W2MoReS8 (P-6m2)

The starting structure is that of MoS2 (P6_3/mmc), with 1/2 of the Mo replaced by W and 1/4 of the Mo replaced by Re in one ordered arrangement.

Structure relaxed by PBE+D3(BJ) in the program VASP.

Computing times, on virtual CPUs of a shared server
Method | k-points | One run
PBE+D3(BJ) (VASP) | 11×11×1 | 3.8 min on 8 CPUs
r2SCAN+rVV10 (VASP) | 11×11×1 | 23 min on 2 CPUs
One run is the wall time to compute the 12-atom cell from scratch, at fixed geometry with those k-points, plus any analysis of its bands, orbitals and charges, which differs between methods.

A machine-learned potential finds that this structure, once disturbed, distorts and gains at least 12 meV per atom. The density of states is a broadened average over interpolated bands, and can be 20% or more from the value at the Fermi level itself. The k-mesh alone can make changes of about 3% in the density of states, so its trend here is hardly resolved.

The crystal is hexagonal (P-6m2). Its primitive cell in fractional coordinates:
a, b, c = 3.15, 3.15, 24.085 Å; α, β, γ = 90°, 90°, 120°
S 0.6667 0.3333 0.1834
S 0.3333 0.6667 0.0647
S 0.6667 0.3333 0.3144
S 0.3333 0.6667 0.9353
S 0.6667 0.3333 0.6856
S 0.3333 0.6667 0.565
S 0.6667 0.3333 0.8166
S 0.3333 0.6667 0.435
Mo 0.6667 0.3333 0.5
W 0.3333 0.6667 0.2489
W 0.3333 0.6667 0.7511
Re 0.6667 0.3333 0

Method | Volume per atom (Å³) | Density of states within 0.4 eV of E_F (states/eV per atom)
PBE+D3(BJ) | 17.25 | 0.25

It has no band gap in PBE+D3(BJ), and the states at the Fermi level are mainly Re d.